Orthorhombic Cu3ZnO4 from first principles

Cu3ZnO4 was modelled from Mg3ZnO4 (Pmmm; itself made from MgO by substitution) by replacing Mg by Cu.

The geometry is from PBEsol (our DFT code, 420 eV cutoff) under symmetry constraints. Single-point runs followed with PBE+U (VASP; U = 5.2 eV on Cu d, U = 5 eV on Zn d).

Computing times, on virtual CPUs of a shared Intel Xeon (Granite Rapids) server
Method | k-points | One run
PBEsol (our DFT code) | 12×8×6 | 1.8 min on 1 CPU
PBE+U (VASP) | 12×8×6 | not given
LAK (VASP) | 12×8×6 | not given
One run is the wall time to compute the 8-atom cell from scratch, at fixed geometry with those k-points, plus any analysis of its bands, orbitals and charges, which differs between methods.

A machine-learned potential finds that this structure, once disturbed, distorts and gains at least 73 meV per atom. The density of states is a broadened average over interpolated bands, and can be 20% or more from the value at the Fermi level itself.

The crystal is orthorhombic (Pmmm). Its primitive cell in POSCAR format:
Cu3ZnO4
1.0
2.9901 0 0
0 4.1535 0
0 0 5.9697
O Cu Zn
4 3 1
Direct
0 0.5 0
0.5 0 0.749
0 0.5 0.5
0.5 0 0.251
0 0 0
0.5 0.5 0.751
0.5 0.5 0.249
0 0 0.5

At 0 K, PBEsol finds a vibration that is very soft or unstable.

Method | Formation energy (eV/atom) | Volume per atom (Å³) | Density of states within 0.4 eV of E_F (states/eV per atom)
PBEsol | −0.657 | 9.27 | 0.69
PBE+U | n/a | n/a | 0.62

It has no band gap in PBEsol, and the states at the Fermi level are mainly Cu d and O p. Local-orbital LDA in the program CP2K disagrees on the formation energy, giving −0.847 eV/atom. The machine-learned potential MACE-MPA-0 has no result, as it relaxes the crystal to another structure.